Relaxed structures: PtPdSi2

Films of PtPdSi2 with (010) faces were cut to different thicknesses. Each has the bulk's composition, and bare surfaces. Indices refer to the conventional cell of the ordered crystal (Pmc21). The in-plane lattice was held at the bulk's, and all atoms relaxed.

PtPdSi2 (Pmc21), relaxed in PBEsol (VASP):
{"group": "Pmc2_1", "cell": {"a": 3.535, "b": 6.004, "c": 5.548}, "sites": [["Pd", "2a", 0, 0.056, 0.5022], ["Pt", "2b", 0.5, 0.4377, 0.4976], ["Si", "2a", 0, 0.3302, 0.1774], ["Si", "2b", 0.5, 0.1709, 0.8227]]}

The (010) surface of PtPdSi2 (Pmc21), 12.0 Å film, relaxed in PBEsol (VASP):
16
Lattice="5.5492 0 0 0 3.5351 0 0 0 24.2549" pbc="T T F"
Pt 5.314 1.768 6.75
Si 3.786 0 7.101
Si 1.884 1.768 7.834
Pd 0.043 0 8.879
Pd 2.806 0 9.425
Si 4.552 1.768 10.142
Si 1.032 0 11.099
Pt 2.78 1.768 11.761
Pt 0.005 1.768 12.494
Si 3.806 0 13.156
Si 1.778 1.768 14.112
Pd 0.031 0 14.83
Pd 2.818 0 15.376
Si 4.658 1.768 16.421
Si 1.011 0 17.154
Pt 2.54 1.768 17.505

The (010) surface of PtPdSi2 (Pmc21), 18.0 Å film, relaxed in PBEsol (VASP):
24
Lattice="5.5492 0 0 0 3.5351 0 0 0 30.2574" pbc="T T F"
Pt 5.308 1.768 6.751
Si 3.776 0 7.099
Si 1.877 1.768 7.831
Pd 0.032 0 8.877
Pd 2.794 0 9.43
Si 4.545 1.768 10.138
Si 1.015 0 11.097
Pt 2.776 1.768 11.76
Pt 0.003 1.768 12.502
Si 3.789 0 13.144
Si 1.802 1.768 14.102
Pd 0.03 0 14.799
Pd 2.805 0 15.459
Si 4.577 1.768 16.155
Si 1.015 0 17.114
Pt 2.777 1.768 17.756
Pt 0.001 1.768 18.498
Si 3.79 0 19.16
Si 1.77 1.768 20.119
Pd 0.02 0 20.827
Pd 2.807 0 21.38
Si 4.651 1.768 22.426
Si 1.001 0 23.159
Pt 2.533 1.768 23.506
